Relaxed structures: LuScSi2O7

In LuScSi2O7, a fraction x of the Si atoms was replaced by Ge. Every composition used one cell of 11 atoms with 2 of these sites, and the atoms and the lattice relaxed.

LuScSiGeO7 (P1), relaxed in PBE (VASP):
11
Lattice="3.3741 -4.4195 -0.0124 3.334 4.3889 -0.0004 -1.0266 0.011 4.7412" pbc="T T T"
Lu 3.364 -1.758 0.004
O 1.31 -1.488 0.989
O 1.486 1.419 0.958
O 3.732 -0.06 1.375
Ge 1.111 -0.008 1.926
O 2.798 -4.113 2.317
Si 4.588 -0.007 2.791
O 1.883 -0.045 3.504
O 4.437 -1.392 3.683
O 4.234 1.308 3.737
Sc 2.324 1.632 4.716

LuScGe2O7 (C2), relaxed in PBE (VASP):
{"group": "C2", "cell": {"a": 6.753, "b": 8.904, "c": 4.957, "beta": 102.27}, "sites": [["Ge", "4c", 0.2305, 0.9994, 0.4069], ["Lu", "2a", 0, 0.2998, 0], ["O", "2b", 0, 0.0489, 0.5], ["O", "4c", 0.0955, 0.4924, 0.2706], ["O", "4c", 0.2215, 0.8328, 0.2099], ["O", "4c", 0.2473, 0.6592, 0.7992], ["Sc", "2a", 0, 0.6836, 0]]}
